Computed properties of SbGa3S4Te2 (Cm)

The starting structure is that of Ga2S2Te (I4_1md), with 1/4 of the Ga replaced by Sb in one ordered arrangement.

The geometry is from HSE06 (VASP, 450 eV cutoff) under symmetry constraints. Values from r2SCAN (VASP) and the machine-learned potential PET-MAD-S 1.6 follow a separate relaxation.

Computing times, on virtual CPUs of a shared Intel Xeon server
Method | k-points | One run
HSE06 (VASP) | 2×2×2 | 6.9 min on 8 CPUs
r2SCAN (VASP) | 5×5×5 | 4.5 min on 8 CPUs
mBJ (VASP) | 5×5×5 | 6.9 min on 4 CPUs
LMBJ (VASP) | 5×5×5 | 7.2 min on 4 CPUs
M08-HX (VASP) | 3×3×3 | 11 min on 16 CPUs
PET-MAD-S 1.6 | n/a | under 1 s on 1 CPU
One run is the wall time to compute the 10-atom cell from scratch, at fixed geometry with those k-points, plus any analysis of its bands, orbitals and charges, which differs between methods. Semilocal runs correct the energies, forces and stresses of HSE06 (VASP) for a coarse k-mesh, and a single run's time leaves them out.

A machine-learned potential finds that this structure, once disturbed, distorts and gains at least 39 meV per atom. Spin-orbit coupling is left out of the properties listed below, though the crystal holds Sb and Te. The formation energy's elemental references include the S8 molecule. The HSE06 k-mesh is coarse, which can put its gap about 0.05 eV off.

Property | HSE06 | r2SCAN | PET-MAD-S 1.6
Band gap (eV) | 1.35 | 0.93 | n/a
Formation energy (eV/atom) | −0.448 | −0.485 | −0.510
Volume per atom (Å³) | 28.08 | 27.98 | 27.80
Harmonic-mean electron mass (m_e) | 0.892 | 0.982 | n/a
Harmonic-mean hole mass (m_e) | 0.72 | 0.72 | n/a

In HSE06 the gap is indirect. M08-HX typically makes a semiconductor's gap 2.1 eV too wide. The hybrid M08-HX in the program VASP disagrees on the band gap, giving 3.47 eV.

At 0 K, PET-MAD-S 1.6 finds it unstable, with imaginary vibration at the zone centre (down to 51i cm⁻¹).

The crystal is monoclinic, Cm (No. 8), with a = 12.397 Å, b = 7.197 Å, c = 8.077 Å, β = 128.8°. Its sites are S 4b (0.3993, 0.251, 0.373), 2a (0.1522, 0, 0.353), 2a (0.1179, 0, 0.889); Ga 2a (0.9243, 0, 0.217), 4b (0.1634, 0.218, 0.146); Sb 2a (0.8611, 0, 0.591); Te 2a (0.5027, 0, 0.032), 2a (0.7495, 0, 0.815).